ThOHCl (R-3m)

The starting structure is a calculated one, made by putting other elements into a structure from the Materials Project or the Crystallography Open Database and relaxing it with the learned potential PET-OMat.

We optimised the atoms and lattice with plane-wave r2SCAN+D3(BJ), keeping the symmetry. For comparison we relaxed it with the hybrid HSE06+D3(BJ) and rVV10.

Computing times, on virtual CPUs of a shared AMD EPYC server
Method | k-points | One run
r2SCAN+D3(BJ) | 7×7×7 | 29 s on 1 CPU
rVV10 | 7×7×7 | 28 s on 1 CPU
r2SCAN+D4 | 7×7×7 | 25 s on 1 CPU
RS-DDH | 4×4×4 | 53 s on 1 CPU
HSE06+D3(BJ) | 4×4×4 | 48 s on 1 CPU
One run is the wall time to compute the 8-atom cell from scratch, at fixed geometry with those k-points, plus any analysis of its bands, orbitals and charges, which differs between methods. One run of RS-DDH leaves out the run for its permittivity. Semilocal runs correct the energies, forces and stresses of HSE06+D3(BJ) for a coarse k-mesh, and a single run's time leaves them out.

Spin-orbit coupling is left out of the properties listed below, though the crystal holds Th. HSE06+D3(BJ): In tests on layered crystals, this functional made a layer's own lattice about 1% too small, and put the layers about 3% too close. The HSE06+D3(BJ) k-mesh is coarse, which can put its gap about 0.05 eV off.

The crystal is trigonal (R-3m). Its primitive cell in extended XYZ format, in Å:
8
Lattice="-1.9577 3.3909 0 1.9577 3.3909 0 -1.9577 -1.1303 -10.1072" pbc="T T T"
H -1.958 1.13 -6.84
H 0 4.521 -3.267
O 0 2.261 -4.339
O -1.958 3.391 -5.769
Cl 0 2.261 -1.45
Cl -1.958 3.391 -8.657
Th 0 2.261 -6.666
Th -1.958 3.391 -3.442

Band gap (eV): r2SCAN+D3(BJ) gives 4.15, HSE06+D3(BJ) gives 5.19, rVV10 gives 3.56
Formation energy (eV/atom): r2SCAN+D3(BJ) gives −2.620, rVV10 gives −2.505
Volume per atom (Å³): r2SCAN+D3(BJ) gives 16.77, HSE06+D3(BJ) gives 16.11, rVV10 gives 17.05
Bulk modulus (GPa): HSE06+D3(BJ) gives 57, rVV10 gives 51
Harmonic-mean electron mass (m_e): HSE06+D3(BJ) gives 2.345

In r2SCAN+D3(BJ) the gap is indirect; the valence edge is mainly Cl p and O p; the conduction edge is mainly Th f. r2SCAN+D4 in a DFT program disagrees on the harmonic-mean electron mass, giving 3.384 m_e.

At 0 K, r2SCAN+D3(BJ) finds no imaginary vibration at the zone centre.